Crystal record: Ti5AgAl4 (P4/mmm)

Ti5AgAl4 was built from Ti5ZnAl4 (P4/mmm) by replacing Zn by Ag.

r2SCAN: meta-GGA DFT (our DFT code), gave the structure
PBEsol: plane-wave DFT (our DFT code), relaxed for itself

Computing times, on virtual CPUs of a shared AMD EPYC server
Method | k-points | One run
r2SCAN (our DFT code) | 10×10×2 | 47 s on 1 CPU
PBEsol (our DFT code) | 10×10×2 | 30 s on 1 CPU
r2SCAN+rVV10 (VASP) | 10×10×2 | not given
HSE06 (our DFT code) | 10×10×2 | 47 s on 4 CPUs
One run is the wall time to compute the 10-atom cell from scratch, at fixed geometry with those k-points, plus any analysis of its bands, orbitals and charges, which differs between methods.

The resistivity is only the part that phonons cause in a perfect, ordered crystal, by the Boltzmann equation with harmonic phonons and no thermal expansion. In tests, half of 74 compounds measured 1.1 to 2 times r2SCAN's value, or 1.2 to 2.1 times PBEsol's, in part from their defects. A quarter measured more, carbides often several times as much, and a few about a third less than was computed. The mean over directions is the inverse of the mean conductivity, and is near a polycrystal's value.

data_Ti5AgAl4
_symmetry_space_group_name_H-M 'P4/mmm'
_symmetry_Int_Tables_number 123
_cell_length_a 2.814
_cell_length_b 2.814
_cell_length_c 20.436
_cell_angle_alpha 90
_cell_angle_beta 90
_cell_angle_gamma 90
loop_
_atom_site_label
_atom_site_fract_x
_atom_site_fract_y
_atom_site_fract_z
Al1 0.5 0.5 0.1
Al2 0.5 0.5 0.299
Ti1 0 0 0
Ti2 0 0 0.1997
Ti3 0 0 0.395
Ag1 0.5 0.5 0.5

Formation energy (eV/atom): r2SCAN gives −0.356, PBEsol gives −0.337
Volume per atom (Å³): r2SCAN gives 16.18, PBEsol gives 15.85
Resistivity from phonons at 300 K (mean over directions), in μΩ cm: r2SCAN gives 24.5, PBEsol gives 24.9
Bulk modulus (GPa): PBEsol gives 122

It has no band gap in r2SCAN, and the states at the Fermi level are mainly Ti d. It has none in HSE06 either.

At 0 K, r2SCAN finds no imaginary vibration in a supercell of 500 atoms.